Relaxed structures: TaWMo2Se8

In TaWMo2Se8, one Mo atom in 4 was replaced by Al, Sc or Ga. All runs used one cell of 24 atoms, in which the atoms and the lattice relaxed.

TaWMo2Se8 (Imm2), relaxed in r2SCAN+D3(BJ)-ATM:
{"group": "Imm2", "cell": {"a": 3.346, "b": 26.102, "c": 5.797}, "sites": [["Mo", "4d", 0, 0.25, 0.6666], ["Se", "4d", 0, 0.0627, 0.6695], ["Se", "4d", 0, 0.1871, 0.3332], ["Se", "4d", 0, 0.3129, 0.3333], ["Se", "4d", 0, 0.4349, 0.6645], ["Ta", "2a", 0, 0, 0.3248], ["W", "2b", 0, 0.5, 0.3409]]}

Al substituting for Mo in TaWMo2Se8 (Imm2), 1 in 4, relaxed in r2SCAN+D3(BJ):
24
Lattice="6.7539 -0.0023 0.0002 -3.3768 0.0008 5.8523 1.693 -12.8467 2.9269" pbc="T T T"
Ta 1.759 -0.006 1.024
Ta 4.999 -0.005 1.024
Mo 3.378 -6.425 1.941
Al 6.752 -6.418 1.951
Se 3.379 -1.738 1.965
Se 0.001 -1.641 1.972
W 3.379 -0.003 3.82
Se 0.001 -8.042 3.9
Se 3.376 -8.046 3.898
Se 0.002 -4.79 3.916
Se 3.378 -4.8 3.899
W 0.002 -0.003 3.919
Se 1.696 -11.209 4.899
Se 5.072 -11.116 4.891
Mo 1.682 -6.421 4.879
Mo 5.073 -6.421 4.877
Se -1.709 -1.631 4.859
Se 1.712 -1.632 4.859
Se -1.682 -8.046 6.818
Se 1.68 -8.049 6.818
Se -1.681 -4.798 6.824
Se 1.684 -4.797 6.823
Se -0.015 -11.221 7.787
Se 3.406 -11.224 7.787

Al substituting for Mo in TaWMo2Se8 (Imm2), 1 in 4, relaxed in rVV10:
24
Lattice="6.8614 -0.0005 0.0001 -3.4307 0.0003 5.9497 1.7164 -12.9422 2.9748" pbc="T T T"
Ta 1.729 -0.006 1.035
Ta 5.133 -0.003 1.03
Mo 3.431 -6.473 1.976
Al 6.861 -6.467 1.984
Se -0.001 -1.703 2.002
Se 3.432 -1.724 2.003
W 0.003 -0.002 3.948
W 3.428 0 3.929
Se 0 -8.12 3.962
Se 3.431 -8.126 3.963
Se 0.001 -4.804 3.986
Se 3.431 -4.813 3.963
Se -1.72 -1.664 4.941
Se 1.721 -1.668 4.942
Se 1.718 -11.242 4.976
Se 5.147 -11.223 4.976
Mo 1.711 -6.467 4.957
Mo 5.151 -6.467 4.957
Se -1.704 -8.128 6.927
Se 1.704 -8.129 6.927
Se -1.708 -4.815 6.937
Se 1.71 -4.815 6.937
Se -0.002 -11.283 7.919
Se 3.436 -11.281 7.918

Al substituting for Mo in TaWMo2Se8 (Imm2), 1 in 4, relaxed in r2SCAN+D3(BJ)-ATM:
24
Lattice="6.7648 -0.0025 0.0001 -3.3823 0.0002 5.8626 1.6961 -12.9679 2.9337" pbc="T T T"
Ta 1.76 -0.005 1.026
Ta 5.009 -0.005 1.026
Mo 3.384 -6.485 1.944
Al 6.763 -6.478 1.954
Se 3.384 -1.737 1.969
Se 0.001 -1.641 1.977
W 3.384 -0.004 3.829
Se 0.001 -8.104 3.908
Se 3.382 -8.108 3.905
Se 0.002 -4.852 3.922
Se 3.383 -4.861 3.906
W 0.002 -0.004 3.927
Se 1.7 -11.33 4.911
Se 5.081 -11.24 4.903
Mo 1.685 -6.483 4.887
Mo 5.081 -6.483 4.886
Se -1.711 -1.631 4.868
Se 1.715 -1.633 4.868
Se -1.684 -8.107 6.83
Se 1.683 -8.11 6.83
Se -1.683 -4.859 6.835
Se 1.686 -4.858 6.834
Se -0.014 -11.343 7.803
Se 3.411 -11.346 7.803

Sc substituting for Mo in TaWMo2Se8 (Imm2), 1 in 4, relaxed in r2SCAN+D3(BJ):
24
Lattice="6.7814 -0.0032 -0.0062 -3.396 0.0025 5.8835 1.6988 -12.8477 2.9366" pbc="T T T"
Ta 1.761 -0.004 1.027
Ta 5.014 -0.004 1.025
Mo 3.45 -6.424 1.864
Sc 6.787 -6.422 1.954
Se 3.386 -1.732 1.973
Se -0.003 -1.634 1.984
W 3.385 -0.003 3.836
Se 3.348 -8.013 3.89
Se 3.35 -4.834 3.89
W -0.004 -0.002 3.94
Se 0 -8.072 3.995
Se 0.001 -4.767 4
Se 1.697 -11.214 4.92
Se 5.086 -11.122 4.908
Mo 5.067 -6.423 4.875
Se -1.724 -1.625 4.884
Se 1.712 -1.626 4.882
Mo 1.64 -6.423 4.987
Se -1.626 -8.068 6.815
Se 1.67 -8.119 6.842
Se -1.624 -4.772 6.814
Se 1.672 -4.724 6.84
Se -0.022 -11.225 7.821
Se 3.413 -11.228 7.819

Sc substituting for Mo in TaWMo2Se8 (Imm2), 1 in 4, relaxed in rVV10:
24
Lattice="6.8829 -0.0004 -0.0037 -3.4447 0.0011 5.9708 1.72 -12.9537 2.9815" pbc="T T T"
Ta 1.722 -0.004 1.033
Ta 5.159 -0.003 1.028
Mo 3.446 -6.476 1.938
Sc 6.885 -6.473 1.983
Se -0.002 -1.706 2.008
Se 3.441 -1.71 2.009
W 3.435 -0.001 3.949
Se -0.005 -8.168 4.031
Se 3.438 -8.101 3.973
Se -0.007 -4.776 4.035
Se 3.439 -4.848 3.973
W 0.001 -0.002 3.954
Se 1.72 -11.25 4.989
Se 5.159 -11.248 4.987
Mo 1.679 -6.473 4.995
Mo 5.198 -6.474 4.993
Se -1.725 -1.661 4.957
Se 1.719 -1.665 4.956
Se -1.674 -8.172 6.933
Se 1.67 -8.174 6.929
Se -1.674 -4.777 6.934
Se 1.67 -4.776 6.932
Se -0.003 -11.295 7.939
Se 3.439 -11.293 7.938

Sc substituting for Mo in TaWMo2Se8 (Imm2), 1 in 4, relaxed in r2SCAN+D3(BJ)-ATM:
24
Lattice="6.7914 -0.0026 -0.0059 -3.4009 0.0014 5.8949 1.7003 -12.9526 2.9443" pbc="T T T"
Ta 1.759 -0.004 1.029
Ta 5.026 -0.004 1.028
Mo 3.451 -6.476 1.871
Sc 6.795 -6.475 1.958
Se 3.391 -1.727 1.978
Se -0.004 -1.637 1.988
W 3.39 -0.003 3.848
Se 3.356 -8.066 3.9
Se 3.358 -4.886 3.9
W -0.004 -0.002 3.945
Se -0.001 -8.125 4.003
Se 0.001 -4.82 4.007
Se 1.698 -11.318 4.933
Se 5.092 -11.232 4.921
Mo 5.08 -6.475 4.889
Se -1.725 -1.625 4.893
Se 1.713 -1.626 4.891
Mo 1.644 -6.475 4.993
Se -1.63 -8.122 6.828
Se -1.628 -4.825 6.829
Se 1.669 -8.171 6.852
Se 1.671 -4.78 6.853
Se -0.022 -11.331 7.839
Se 3.415 -11.333 7.837

Ga substituting for Mo in TaWMo2Se8 (Imm2), 1 in 4, relaxed in r2SCAN+D3(BJ) (doubtful: the cells may differ in a second way, such as a distortion that only some of them made, so their differences needn't come from the stated change):
24
Lattice="6.7818 -0.0565 0.0103 -3.3819 0.054 5.885 1.8049 -12.8493 2.8924" pbc="T T T"
Ta 1.753 -0.019 1.028
Ta 5.016 -0.048 1.033
Mo 3.463 -6.543 1.899
Se 3.37 -1.745 1.996
Se -0.019 -1.635 1.997
Ga 6.559 -6.078 2.11
Se 0.166 -7.952 3.749
Se 3.474 -8.119 3.887
Se 3.482 -4.906 3.883
W 3.393 -0.012 3.858
W 0.001 0.006 3.951
Se 0.038 -4.667 4.109
Se 1.812 -11.214 4.877
Se 5.206 -11.155 4.867
Mo 5.19 -6.542 4.894
Mo 1.756 -6.434 4.883
Se -1.733 -1.595 4.899
Se 1.711 -1.621 4.898
Se -1.399 -8.153 6.704
Se 1.937 -7.959 6.821
Se 1.57 -4.673 6.761
Se -1.703 -4.925 6.882
Se 0.106 -11.195 7.776
Se 3.534 -11.228 7.78

Ga substituting for Mo in TaWMo2Se8 (Imm2), 1 in 4, relaxed in rVV10 (doubtful: the cells may differ in a second way, such as a distortion that only some of them made, so their differences needn't come from the stated change):
24
Lattice="6.8907 -0.0505 0.0139 -3.4333 0.0446 5.9879 1.8233 -12.9401 2.9593" pbc="T T T"
Ta 1.765 -0.022 1.045
Ta 5.113 -0.047 1.052
Mo 3.512 -6.589 1.932
Se 3.426 -1.761 2.042
Se -0.018 -1.677 2.036
Ga 6.655 -6.082 2.147
Se 0.166 -8.04 3.827
Se 3.533 -8.198 3.954
Se 3.535 -4.929 3.956
W 0.004 0 4.02
W 3.449 -0.013 3.954
Se 0.039 -4.68 4.196
Se 1.83 -11.272 4.986
Se 5.277 -11.232 4.981
Mo 5.273 -6.591 4.986
Mo 1.778 -6.495 4.972
Se 1.737 -1.659 4.992
Se -1.753 -1.638 4.991
Se -1.426 -8.238 6.829
Se 1.973 -8.042 6.944
Se 1.571 -4.684 6.868
Se -1.72 -4.938 6.991
Se 0.104 -11.26 7.939
Se 3.574 -11.289 7.944

Ga substituting for Mo in TaWMo2Se8 (Imm2), 1 in 4, relaxed in r2SCAN+D3(BJ)-ATM (doubtful: the cells may differ in a second way, such as a distortion that only some of them made, so their differences needn't come from the stated change):
24
Lattice="6.7932 -0.0564 0.0088 -3.3889 0.0532 5.8964 1.8061 -12.9696 2.8995" pbc="T T T"
Ta 1.752 -0.019 1.028
Ta 5.027 -0.048 1.033
Mo 3.468 -6.604 1.902
Se 3.375 -1.742 1.998
Se -0.019 -1.636 2
Ga 6.57 -6.134 2.114
Se 0.165 -8.013 3.762
Se 3.477 -8.181 3.896
Se 3.486 -4.969 3.891
W 3.397 -0.013 3.867
W 0 0.006 3.955
Se 0.035 -4.726 4.119
Se 1.813 -11.334 4.887
Se 5.212 -11.28 4.878
Mo 5.198 -6.605 4.903
Mo 1.755 -6.494 4.894
Se -1.736 -1.595 4.906
Se 1.711 -1.622 4.906
Se -1.4 -8.217 6.716
Se 1.94 -8.016 6.837
Se 1.569 -4.732 6.774
Se -1.705 -4.986 6.893
Se 0.104 -11.317 7.791
Se 3.536 -11.349 7.795
